Rb2WTlF6 (Fm-3m)

Rb2WTlF6 was built from Rb2MoTlF6 (Fm-3m) by replacing Mo by W.

How was it computed?
The geometry is from PBEsol (GPAW, 600 eV cutoff) under symmetry constraints. Values from the machine-learned potential MACE-MPA-0 follow a separate relaxation.

Computing times, on virtual CPUs of a shared server
Method | k-points | One run
PBEsol (GPAW) | 6×6×6 | 3.9 min on 2 CPUs
r2SCAN (VASP) | 6×6×6 | not given
MACE-MPA-0 | n/a | under 1 s on 1 CPU
One run is the wall time to compute the 10-atom cell from scratch, at fixed geometry with those k-points, plus any analysis of its bands, orbitals and charges, which differs between methods.

A machine-learned potential finds that this structure, once disturbed, distorts and gains at least 34 meV per atom. The density of states is a broadened average over interpolated bands, and can be 20% or more from the value at the Fermi level itself.

What does the calculation predict?
Formation energy (eV/atom): PBEsol gives −2.078
Volume per atom (Å³): PBEsol gives 20.05, MACE-MPA-0 gives 22.07
Density of states at E_F (states/eV per atom): PBEsol gives 1.58

It has no band gap in PBEsol, and the states at the Fermi level are mainly W d.

What is known of its stability?
At 0 K, MACE-MPA-0 finds it unstable, with imaginary vibration at the zone centre (down to 87i cm⁻¹).

Where are the atoms?
The crystal is cubic (Fm-3m). Its primitive cell in extended XYZ format, in Å:
10
Lattice="0 4.6453 4.6453 4.6453 0 4.6453 4.6453 4.6453 0" pbc="T T T"
F 2.022 4.645 4.645
F 4.645 4.645 2.022
F 7.268 4.645 4.645
F 4.645 2.022 4.645
F 4.645 7.268 4.645
F 4.645 4.645 7.268
Rb 6.968 6.968 6.968
Rb 2.323 2.323 2.323
W 0 0 0
Tl 4.645 4.645 4.645